LiScCoF6 (P42nm)

The starting structure is that of LiMnVF6 (P42nm), with Mn replaced by Co, and V replaced by Sc.

Method
VASP relaxed the atoms and the lattice in PBE+U, with PBE PAW potentials (Li_sv, F, Sc_sv, Co), a 520 eV cutoff, Gaussian smearing of 0.05 eV, U = 3.32 eV on Co d and 5×5×3 k-points along the computed cell's own vectors. r2SCAN was run once at that geometry, with no U, from the same starting spins. The spins are collinear and spin–orbit coupling is left out, so no moment has an orbital part. An atom's moment is the part within a sphere round it, so the atoms' moments needn't add up to the cell's. In a test, such moments on V to Ni lay typically 0.2 to 0.4 μB from measured ordered moments. In a test, a search of spin orders like the one below ended with antiparallel spins for three in four known antiferromagnets, and with parallel ones for seven in eight ferromagnets.

Computing times, on virtual CPUs of a shared Intel Xeon server
Method | k-points | Work | Runs | Total CPU time
PBE+U (VASP) | 5×5×3 | 1 cell of 18 atoms, relaxed | 3 | 27 min
r2SCAN (VASP) | 5×5×3 | 1 cell of 18 atoms, fixed geometry | 1 | 39 min
A total includes any relaxation, mostly from another method's geometry, and further runs for band edges, spin states, other properties or references, whose cells and meshes can differ.

The PBE+U formation energy is against the pure elements, each relaxed by the same method but with no U on Co. It includes the fitted corrections of Wang et al. (2021) that the Materials Project uses: −0.462 eV for each F and −1.638 eV for each Co. In a test on known compounds, such values lay typically 0.05 eV per atom from measured enthalpies, and over 0.18 in one case of ten. It doesn't show whether the crystal is stable against other compounds.

Structure
The crystal is tetragonal, P42nm (No. 102), with a = 4.797 Å, c = 9.464 Å. These and the sites are of the conventional cell, and the computed one has 18 atoms.

Element | Site | Position | Spin moment in PBE+U (μB) | Spin moment in r2SCAN (μB)
Li | 2a | 0, 0, 0.3298 | 0.00 | 0.00
F | 4c | 0.3013, 0.3013, 0.0038 | 0.02 | 0.03
F | 4c | 0.3047, 0.3047, 0.3306 | 0.03 | 0.03
F | 4c | 0.1988, 0.8012, 0.1654 | 0.02 | 0.03
Sc | 2a | 0, 0, 0.6662 | 0.01 | 0.01
Co | 2a | 0, 0, 0.0005 | 2.80 | 2.77

Results
Property | Method and value
Net spin moment of the 18-atom cell | PBE+U gives 6.00 μB, r2SCAN gives 6.00 μB
Formation energy | PBE+U gives −3.406 eV/atom
Volume | PBE+U gives 12.10 Å³ per atom

In PBE+U the state given has parallel spins, and a gap at the computed k-points. Its spins started with sizes of 4 μB on Co. The crystal was first relaxed from a start with parallel spins, and one other pattern of signs was then tried at that geometry. The first state is the one given. The other had antiparallel spins that cancel, and lay within 1 meV per atom of Co of it, above or below. So small a difference leaves the true order open. The relaxation kept the symmetry of the atoms and their starting spins. Any distortions of under 0.02 Å were then averaged out.